Relaxed structures: AlAs

Biaxial strain was applied to AlAs in the (0001) plane. Positive strain is tensile. The atoms and the rest of the lattice relaxed, so that the only stress is the imposed one.

AlAs (P63mc), relaxed in PBE+D2 (Quantum ESPRESSO):
{"group": "P6_3mc", "cell": {"a": 3.985, "c": 6.547}, "sites": [["Al", "2b", "1/3", "2/3", 0.0002], ["As", "2b", "1/3", "2/3", 0.3748]]}

AlAs (P63mc), relaxed in rev-vdW-DF2 (CP2K):
{"group": "P6_3mc", "cell": {"a": 4.038, "c": 6.65}, "sites": [["Al", "2b", "1/3", "2/3", 0.0004], ["As", "2b", "1/3", "2/3", 0.3746]]}

AlAs (P63mc), -3% biaxial strain in the (0001) plane, relaxed in PBEsol (VASP):
{"group": "P6_3mc", "cell": {"a": 3.888, "c": 6.692}, "sites": [["Al", "2b", "1/3", "2/3", 0.004], ["As", "2b", "1/3", "2/3", 0.371]]}

AlAs (P63mc), -3% biaxial strain in the (0001) plane, relaxed in PBE+D2 (Quantum ESPRESSO):
{"group": "P6_3mc", "cell": {"a": 3.865, "c": 6.651}, "sites": [["Al", "2b", "1/3", "2/3", 0.0042], ["As", "2b", "1/3", "2/3", 0.3708]]}

AlAs (P63mc), -3% biaxial strain in the (0001) plane, relaxed in rev-vdW-DF2 (CP2K):
{"group": "P6_3mc", "cell": {"a": 3.917, "c": 6.741}, "sites": [["Al", "2b", "1/3", "2/3", 0.0037], ["As", "2b", "1/3", "2/3", 0.3713]]}

AlAs (P63mc), -1.5% biaxial strain in the (0001) plane, relaxed in PBEsol (VASP):
{"group": "P6_3mc", "cell": {"a": 3.948, "c": 6.639}, "sites": [["Al", "2b", "1/3", "2/3", 0.0021], ["As", "2b", "1/3", "2/3", 0.3729]]}

AlAs (P63mc), -1.5% biaxial strain in the (0001) plane, relaxed in PBE+D2 (Quantum ESPRESSO):
{"group": "P6_3mc", "cell": {"a": 3.925, "c": 6.597}, "sites": [["Al", "2b", "1/3", "2/3", 0.0022], ["As", "2b", "1/3", "2/3", 0.3728]]}

AlAs (P63mc), -1.5% biaxial strain in the (0001) plane, relaxed in rev-vdW-DF2 (CP2K):
{"group": "P6_3mc", "cell": {"a": 3.978, "c": 6.694}, "sites": [["Al", "2b", "1/3", "2/3", 0.002], ["As", "2b", "1/3", "2/3", 0.373]]}

AlAs (P63mc), +1.5% biaxial strain in the (0001) plane, relaxed in PBEsol (VASP):
{"group": "P6_3mc", "cell": {"a": 4.068, "c": 6.541}, "sites": [["Al", "2b", "1/3", "2/3", 0.9986], ["As", "2b", "1/3", "2/3", 0.3764]]}

AlAs (P63mc), +1.5% biaxial strain in the (0001) plane, relaxed in PBE+D2 (Quantum ESPRESSO):
{"group": "P6_3mc", "cell": {"a": 4.045, "c": 6.499}, "sites": [["Al", "2b", "1/3", "2/3", 0.9984], ["As", "2b", "1/3", "2/3", 0.3766]]}

AlAs (P63mc), +1.5% biaxial strain in the (0001) plane, relaxed in rev-vdW-DF2 (CP2K):
{"group": "P6_3mc", "cell": {"a": 4.099, "c": 6.609}, "sites": [["Al", "2b", "1/3", "2/3", 0.999], ["As", "2b", "1/3", "2/3", 0.376]]}

AlAs (P63mc), +3% biaxial strain in the (0001) plane, relaxed in PBEsol (VASP):
{"group": "P6_3mc", "cell": {"a": 4.128, "c": 6.496}, "sites": [["Al", "2b", "1/3", "2/3", 0.997], ["As", "2b", "1/3", "2/3", 0.378]]}

AlAs (P63mc), +3% biaxial strain in the (0001) plane, relaxed in PBE+D2 (Quantum ESPRESSO):
{"group": "P6_3mc", "cell": {"a": 4.104, "c": 6.454}, "sites": [["Al", "2b", "1/3", "2/3", 0.9967], ["As", "2b", "1/3", "2/3", 0.3783]]}

AlAs (P63mc), +3% biaxial strain in the (0001) plane, relaxed in rev-vdW-DF2 (CP2K):
{"group": "P6_3mc", "cell": {"a": 4.159, "c": 6.571}, "sites": [["Al", "2b", "1/3", "2/3", 0.9977], ["As", "2b", "1/3", "2/3", 0.3773]]}

AlAs (P63mc), +3% biaxial strain in the (0001) plane, other dimensions held, relaxed in PBEsol (VASP):
{"group": "P6_3mc", "cell": {"a": 4.128, "c": 6.588}, "sites": [["Al", "2b", "1/3", "2/3", 0.9982], ["As", "2b", "1/3", "2/3", 0.3768]]}

AlAs (P63mc), +3% biaxial strain in the (0001) plane, other dimensions held, relaxed in PBE+D2 (Quantum ESPRESSO):
{"group": "P6_3mc", "cell": {"a": 4.104, "c": 6.547}, "sites": [["Al", "2b", "1/3", "2/3", 0.998], ["As", "2b", "1/3", "2/3", 0.377]]}

AlAs (P63mc), +3% biaxial strain in the (0001) plane, other dimensions held, relaxed in rev-vdW-DF2 (CP2K):
{"group": "P6_3mc", "cell": {"a": 4.159, "c": 6.65}, "sites": [["Al", "2b", "1/3", "2/3", 0.9985], ["As", "2b", "1/3", "2/3", 0.3765]]}
